Zn3HgS2Te2 (P3m1)

Zn3HgS2Te2 was derived from Cd2STe (P3m1; itself made from CdTe by substitution) by replacing Cd by Zn, then replacing 25% of the Zn by Hg in an ordered pattern. Its cell repeats the parent's along one axis only, so it is a superlattice, whose gap and energy can be far from those of a well-mixed alloy.

We optimised the atoms and lattice with plane-wave PBEsol in GPAW, keeping the symmetry. For comparison we relaxed it with the machine-learned potential SevenNet-0.

Computing times, on virtual CPUs of a shared server
Method | k-points | One run
PBEsol (GPAW) | 7×7×2 | 2.3 min on 2 CPUs
SevenNet-0 | n/a | under 1 s on 1 CPU
One run is the wall time to compute the 8-atom cell from scratch, at fixed geometry with those k-points, plus any analysis of its bands, orbitals and charges, which differs between methods.

The formation energy's elemental references include the S8 molecule.

{"space_group": "P3m1 (No. 156)", "abc_angstrom": [4.126, 4.126, 13.54], "angles": [90, 90, 120], "sites": [["S", "1c", 0.6667, 0.3333, 0.4418], ["S", "1c", 0.6667, 0.3333, 0.9241], ["Hg", "1b", 0.3333, 0.6667, 0.9927], ["Zn", "1b", 0.3333, 0.6667, 0.4878], ["Zn", "1c", 0.6667, 0.3333, 0.2708], ["Zn", "1c", 0.6667, 0.3333, 0.754], ["Te", "1b", 0.3333, 0.6667, 0.1976], ["Te", "1b", 0.3333, 0.6667, 0.6812]]}

Hg has 3 S at 2.56 and 1 Te at 2.77 Å.

Property | Method and value
Formation energy (eV/atom) | PBEsol gives −0.433, SevenNet-0 gives −0.457
Volume per atom (Å³) | PBEsol gives 24.96, SevenNet-0 gives 26.65

It has no band gap in PBEsol.

At 0 K, SevenNet-0 finds it unstable against strain.